Relaxed structures: Sr2Pd3P3

The amount of Ca in Sr2Pd3P3 was varied, by putting it in place of one Sr atom (next to 6 P and 8 Pd) in cells of 32 and 16 atoms. In each cell the atoms and the lattice relaxed.

Sr2Pd3P3 (Immm), relaxed in PBEsol (our DFT code):
{"group": "Immm", "cell": {"a": 4.158, "b": 4.198, "c": 34.037}, "sites": [["P", "4i", 0, 0, 0.2884], ["P", "4i", 0, 0, 0.3548], ["P", "4j", 0, 0.5, 0.0401], ["Pd", "2a", 0, 0, 0], ["Pd", "2c", 0, 0, 0.5], ["Pd", "4j", 0, 0.5, 0.1101], ["Pd", "4j", 0, 0.5, 0.2492], ["Sr", "4i", 0, 0, 0.1774], ["Sr", "4j", 0, 0.5, 0.4274]]}

Sr2Pd3P3 (Immm), relaxed in optPBE-vdW (VASP):
{"group": "Immm", "cell": {"a": 4.251, "b": 4.277, "c": 34.719}, "sites": [["P", "4i", 0, 0, 0.2888], ["P", "4i", 0, 0, 0.3545], ["P", "4j", 0, 0.5, 0.0403], ["Pd", "2a", 0, 0, 0], ["Pd", "2c", 0, 0, 0.5], ["Pd", "4j", 0, 0.5, 0.1101], ["Pd", "4j", 0, 0.5, 0.2492], ["Sr", "4i", 0, 0, 0.1776], ["Sr", "4j", 0, 0.5, 0.4276]]}

Sr2Pd3P3 (Immm), relaxed in HSE06 (our DFT code):
{"group": "Immm", "cell": {"a": 4.208, "b": 4.238, "c": 34.166}, "sites": [["P", "4i", 0, 0, 0.2886], ["P", "4i", 0, 0, 0.3539], ["P", "4j", 0, 0.5, 0.0394], ["Pd", "2a", 0, 0, 0], ["Pd", "2c", 0, 0, 0.5], ["Pd", "4j", 0, 0.5, 0.1102], ["Pd", "4j", 0, 0.5, 0.2494], ["Sr", "4i", 0, 0, 0.1778], ["Sr", "4j", 0, 0.5, 0.427]]}

Ca substituting for Sr (next to 6 P and 8 Pd) in Sr2Pd3P3 (Immm), 12.5% Ca, relaxed in r2SCAN (our DFT code):
32
Lattice="4.1874 4.23 0 4.1875 -4.2301 0 -2.0937 -2.115 -17.1448" pbc="T T T"
Pd 4.187 -4.22 -17.114
Pd 2.103 -2.115 -17.116
Pd 6.272 -2.115 -17.116
Pd 4.188 -0.01 -17.114
P 2.094 -4.23 -15.749
P 2.094 0 -15.749
Ca 4.187 -2.115 -14.702
Sr 0 -2.115 -14.639
Pd 2.094 -4.23 -13.383
Pd 2.094 0 -13.383
P 4.188 -4.206 -12.18
P 4.187 -0.024 -12.18
Sr 2.09 -2.115 -11.078
Sr 2.098 2.115 -11.078
P 4.188 -4.22 -9.917
P 4.187 -0.01 -9.917
Pd 2.094 -4.23 -8.609
Pd 4.187 -2.115 -8.558
Pd 2.094 0 -8.609
Pd 4.187 2.115 -8.551
P 2.094 -2.115 -7.252
P 2.093 2.115 -7.252
Sr 0 0.001 -6.086
Sr 4.187 -0.001 -6.086
P 2.093 -2.114 -4.993
P 2.094 2.114 -4.993
Pd 4.187 -2.115 -3.764
Pd 4.187 2.115 -3.764
Sr 2.094 0 -2.475
Sr 6.281 0 -2.483
P 4.187 -2.115 -1.358
P 4.187 2.115 -1.358

Ca substituting for Sr (next to 6 P and 8 Pd) in Sr2Pd3P3 (Immm), 12.5% Ca, relaxed in PBEsol (our DFT code):
32
Lattice="4.1461 4.1842 0 4.1462 -4.1843 0 -2.0731 -2.0921 -16.9984" pbc="T T T"
Pd 4.146 -4.174 -16.97
Pd 2.082 -2.092 -16.972
Pd 6.211 -2.092 -16.972
Pd 4.146 -0.01 -16.97
P 2.073 -4.184 -15.616
P 2.073 0 -15.616
Ca 4.146 -2.092 -14.577
Sr 0 -2.092 -14.515
Pd 2.073 -4.184 -13.268
Pd 2.073 0 -13.268
P 4.146 -4.159 -12.088
P 4.146 -0.026 -12.088
Sr 2.069 -2.092 -10.986
Sr 2.077 2.092 -10.986
P 4.146 -4.176 -9.823
P 4.146 -0.008 -9.823
Pd 2.073 -4.184 -8.538
Pd 4.146 -2.092 -8.479
Pd 2.073 0 -8.538
Pd 4.146 2.092 -8.476
P 2.073 -2.092 -7.197
P 2.073 2.092 -7.197
Sr 0 0.001 -6.03
Sr 4.146 -0.001 -6.03
P 2.072 -2.091 -4.936
P 2.074 2.091 -4.936
Pd 4.146 -2.092 -3.733
Pd 4.146 2.092 -3.733
Sr 2.073 0 -2.453
Sr 6.219 0 -2.461
P 4.146 -2.092 -1.349
P 4.146 2.092 -1.349

Ca substituting for Sr (next to 6 P and 8 Pd) in Sr2Pd3P3 (Immm), 12.5% Ca, relaxed in optPBE-vdW (VASP):
32
Lattice="4.2374 4.2614 0 4.2375 -4.2615 0 -2.1187 -2.1307 -17.3409" pbc="T T T"
Pd 4.237 -4.25 -17.309
Pd 2.129 -2.131 -17.311
Pd 6.346 -2.131 -17.311
Pd 4.237 -0.011 -17.309
P 2.119 -4.261 -15.921
P 2.119 0 -15.921
Ca 4.237 -2.131 -14.882
Sr 0 -2.131 -14.813
Pd 2.119 -4.261 -13.536
Pd 2.119 0 -13.536
P 4.237 -4.237 -12.323
P 4.237 -0.024 -12.323
Sr 2.116 -2.131 -11.201
Sr 2.122 2.131 -11.201
P 4.237 -4.254 -10.033
P 4.237 -0.008 -10.033
Pd 2.119 -4.261 -8.709
Pd 4.237 -2.131 -8.654
Pd 2.119 0 -8.709
Pd 4.237 2.131 -8.648
P 2.119 -2.131 -7.331
P 2.118 2.131 -7.331
Sr 0 0.001 -6.159
Sr 4.237 -0.001 -6.159
P 2.118 -2.13 -5.047
P 2.119 2.13 -5.047
Pd 4.237 -2.131 -3.808
Pd 4.237 2.131 -3.808
Sr 2.119 0 -2.494
Sr 6.356 0 -2.503
P 4.237 -2.131 -1.383
P 4.237 2.131 -1.383

Ca substituting for Sr (next to 6 P and 8 Pd) in Sr2Pd3P3 (Immm), 25% Ca, relaxed in r2SCAN (our DFT code):
16
Lattice="-4.1771 0 0 0 4.2108 0 2.0886 -2.1054 -17.1204" pbc="T T T"
Pd 0 0 -17.06
Pd -2.089 2.105 -17.06
P -2.089 0 -15.705
Ca 0 2.105 -14.664
Pd -2.089 0 -13.376
P 0 0 -12.194
Sr -2.089 2.105 -11.082
P 0 0 -9.927
Pd -2.089 0 -8.605
Pd 0 2.105 -8.555
P -2.089 2.105 -7.242
Sr 0 0 -6.077
P -2.089 2.105 -4.985
Pd 0 2.105 -3.748
Sr -2.089 0 -2.461
P 0 2.105 -1.343

Ca substituting for Sr (next to 6 P and 8 Pd) in Sr2Pd3P3 (Immm), 25% Ca, relaxed in PBEsol (our DFT code):
16
Lattice="-4.1362 0 0 0 4.1667 0 2.0681 -2.0833 -16.9782" pbc="T T T"
Pd 0 0 -16.922
Pd -2.068 2.083 -16.923
P -2.068 0 -15.577
Ca 0 2.083 -14.544
Pd -2.068 0 -13.264
P 0 0 -12.101
Sr -2.068 2.083 -10.991
P 0 0 -9.834
Pd -2.068 0 -8.537
Pd 0 2.083 -8.477
P -2.068 2.083 -7.188
Sr 0 0 -6.023
P -2.068 2.083 -4.929
Pd 0 2.083 -3.719
Sr -2.068 0 -2.44
P 0 2.083 -1.335

Ca substituting for Sr (next to 6 P and 8 Pd) in Sr2Pd3P3 (Immm), 25% Ca, relaxed in optPBE-vdW (VASP):
16
Lattice="-4.2263 0 0 0 4.2426 0 2.1132 -2.1213 -17.3169" pbc="T T T"
Pd 0 0 -17.254
Pd -2.113 2.121 -17.254
P -2.113 0 -15.879
Ca 0 2.121 -14.843
Pd -2.113 0 -13.531
P 0 0 -12.337
Sr -2.113 2.121 -11.205
P 0 0 -10.043
Pd -2.113 0 -8.705
Pd 0 2.121 -8.651
P -2.113 2.121 -7.321
Sr 0 0 -6.151
P -2.113 2.121 -5.038
Pd 0 2.121 -3.792
Sr -2.113 0 -2.48
P 0 2.121 -1.367

Ca substituting for Sr (next to 6 P and 8 Pd) in Sr2Pd3P3 (Immm), 25% Ca, relaxed in HSE06 (our DFT code):
16
Lattice="-4.1855 0 0 0 4.2083 0 2.0928 -2.1041 -17.0274" pbc="T T T"
Pd 0 0 -16.97
Pd -2.093 2.104 -16.971
P -2.093 0 -15.644
Ca 0 2.104 -14.566
Pd -2.093 0 -13.303
P 0 0 -12.108
Sr -2.093 2.104 -11.012
P 0 0 -9.87
Pd -2.093 0 -8.552
Pd 0 2.104 -8.515
P -2.093 2.104 -7.205
Sr 0 0 -6.054
P -2.093 2.104 -4.975
Pd 0 2.104 -3.731
Sr -2.093 0 -2.46
P 0 2.104 -1.311
